Relaxed structures: Ba2BiNbO6

In Ba2BiNbO6, every Ba atom was replaced by Ca, Sr or Pb. Each began in the structure of Ba2BiNbO6, and the atoms and the lattice relaxed within its symmetry.

Ca2BiNbO6 (I4/m), unstable to distortion according to a learned potential, relaxed in r2SCAN (VASP):
{"group": "I4/m", "cell": {"a": 5.779, "c": 8.436}, "sites": [["Bi", "2a", 0, 0, 0], ["Ca", "4d", 0, 0.5, 0.25], ["Nb", "2b", 0, 0, 0.5], ["O", "4e", 0, 0, 0.2669], ["O", "8h", 0.1419, 0.6858, 0.5]]}

Ca2BiNbO6 (I4/m), unstable to distortion according to a learned potential, relaxed in PBEsol (VASP):
{"group": "I4/m", "cell": {"a": 5.754, "c": 8.404}, "sites": [["Bi", "2a", 0, 0, 0], ["Ca", "4d", 0, 0.5, 0.25], ["Nb", "2b", 0, 0, 0.5], ["O", "4e", 0, 0, 0.2669], ["O", "8h", 0.1403, 0.6841, 0.5]]}

Sr2BiNbO6 (I4/m), unstable to distortion according to a learned potential, relaxed in r2SCAN (VASP):
{"group": "I4/m", "cell": {"a": 5.875, "c": 8.585}, "sites": [["Bi", "2a", 0, 0, 0], ["Nb", "2b", 0, 0, 0.5], ["O", "4e", 0, 0, 0.268], ["O", "8h", 0.1562, 0.6991, 0.5], ["Sr", "4d", 0, 0.5, 0.25]]}

Pb2BiNbO6 (I4/m), unstable to distortion according to a learned potential, relaxed in PBEsol (VASP):
{"group": "I4/m", "cell": {"a": 5.864, "c": 8.584}, "sites": [["Bi", "2a", 0, 0, 0], ["Nb", "2b", 0, 0, 0.5], ["O", "4e", 0, 0, 0.2689], ["O", "8h", 0.1544, 0.6976, 0.5], ["Pb", "4d", 0, 0.5, 0.25]]}

Sr2BiNbO6 (I4/m), held on the lattice of Ba2BiNbO6, relaxed in r2SCAN (VASP):
{"group": "I4/m", "cell": {"a": 6.028, "c": 8.677}, "sites": [["Bi", "2a", 0, 0, 0], ["Nb", "2b", 0, 0, 0.5], ["O", "4e", 0, 0, 0.2689], ["O", "8h", 0.1604, 0.7059, 0.5], ["Sr", "4d", 0, 0.5, 0.25]]}

Sr2BiNbO6 (I4/m), held on the lattice of Ba2BiNbO6, relaxed in PBEsol (VASP):
{"group": "I4/m", "cell": {"a": 5.982, "c": 8.645}, "sites": [["Bi", "2a", 0, 0, 0], ["Nb", "2b", 0, 0, 0.5], ["O", "4e", 0, 0, 0.2688], ["O", "8h", 0.1578, 0.703, 0.5], ["Sr", "4d", 0, 0.5, 0.25]]}
